Relaxed structures: Mg2CdZnO4

Films of Mg2CdZnO4 with (110) faces were cut to different thicknesses. Each has the bulk's composition, and bare surfaces. The in-plane lattice was held at the bulk's, and all atoms relaxed.

The (110) surface of Mg2CdZnO4 (P4mm), 4.4 Å film, relaxed in PBE (VASP):
16
Lattice="9.0135 0 0 0 4.4255 0 0 0 15.2128" pbc="T T F"
Cd 6.762 0 6.367
O 6.604 2.213 6.382
O 0.152 0 6.511
O 4.333 0 6.539
O 2.266 2.213 6.524
Mg 2.284 0 6.582
Zn 0.187 2.213 6.619
Mg 4.452 2.213 6.608
Zn 0.187 0 8.593
Mg 4.452 0 8.605
Mg 2.284 2.213 8.631
O 2.266 0 8.688
O 0.152 2.213 8.701
O 4.333 2.213 8.674
O 6.604 0 8.831
Cd 6.762 2.213 8.846

The (110) surface of Mg2CdZnO4 (P4mm), 6.6 Å film, relaxed in PBE (VASP):
24
Lattice="9.0135 0 0 0 4.4255 0 0 0 17.4256" pbc="T T F"
Cd 6.75 0 6.267
O 6.536 2.213 6.299
O 0.154 0 6.568
O 4.336 0 6.613
Zn 0.246 2.213 6.624
O 2.281 2.213 6.589
Mg 4.431 2.213 6.635
Mg 2.283 0 6.673
Zn 0.012 0 8.713
O 2.273 0 8.713
Mg 4.488 0 8.713
O 6.75 0 8.713
O 0.139 2.213 8.713
Mg 2.284 2.213 8.713
O 4.37 2.213 8.713
Cd 6.771 2.213 8.713
Mg 2.283 0 10.753
O 4.336 0 10.812
Zn 0.246 2.213 10.801
O 2.281 2.213 10.837
Mg 4.431 2.213 10.79
O 0.154 0 10.858
O 6.536 2.213 11.127
Cd 6.75 0 11.159

The (110) surface of Mg2CdZnO4 (P4mm), 8.9 Å film, relaxed in PBE (VASP):
32
Lattice="9.0135 0 0 0 4.4255 0 0 0 19.6384" pbc="T T F"
Cd 6.726 0 6.221
O 6.459 2.213 6.232
O 0.169 0 6.57
O 2.299 2.213 6.646
Mg 2.289 0 6.725
O 4.323 0 6.663
Zn 0.292 2.213 6.662
Mg 4.402 2.213 6.673
Cd 6.781 2.213 8.593
Zn 0.032 0 8.706
Mg 4.481 0 8.748
O 6.771 0 8.659
O 0.14 2.213 8.741
O 2.265 0 8.776
Mg 2.27 2.213 8.802
O 4.383 2.213 8.779
Mg 2.27 0 10.836
O 0.14 0 10.897
O 4.383 0 10.86
Zn 0.032 2.213 10.932
O 2.265 2.213 10.863
Mg 4.481 2.213 10.891
Cd 6.781 0 11.046
O 6.771 2.213 10.979
Mg 2.289 2.213 12.913
Zn 0.292 0 12.977
O 2.299 0 12.992
Mg 4.402 0 12.965
O 4.323 2.213 12.975
O 0.169 2.213 13.069
O 6.459 0 13.406
Cd 6.726 2.213 13.417

The (110) surface of Mg2CdZnO4 (P4mm), 11.1 Å film, relaxed in PBE (VASP):
40
Lattice="9.0135 0 0 0 4.4255 0 0 0 21.8512" pbc="T T F"
Cd 6.705 0 6.205
O 6.433 2.213 6.212
O 0.174 0 6.601
O 4.307 0 6.684
Zn 0.301 2.213 6.685
O 2.297 2.213 6.68
Mg 4.387 2.213 6.693
Mg 2.286 0 6.759
O 6.739 0 8.606
Cd 6.783 2.213 8.557
Zn 0.07 0 8.738
O 2.272 0 8.824
Mg 4.464 0 8.776
O 0.148 2.213 8.764
Mg 2.281 2.213 8.848
O 4.376 2.213 8.809
O 0.143 0 10.926
Mg 2.259 0 10.926
O 4.389 0 10.926
Cd 6.788 0 10.926
Zn 0.07 2.213 10.926
O 2.27 2.213 10.926
Mg 4.481 2.213 10.926
O 6.753 2.213 10.926
O 2.272 0 13.027
Mg 2.281 2.213 13.004
O 4.376 2.213 13.043
Zn 0.07 0 13.113
Mg 4.464 0 13.075
O 0.148 2.213 13.087
O 6.739 0 13.245
Cd 6.783 2.213 13.295
Mg 2.286 0 15.093
O 0.174 0 15.25
O 4.307 0 15.168
Zn 0.301 2.213 15.166
O 2.297 2.213 15.171
Mg 4.387 2.213 15.158
Cd 6.705 0 15.647
O 6.433 2.213 15.639
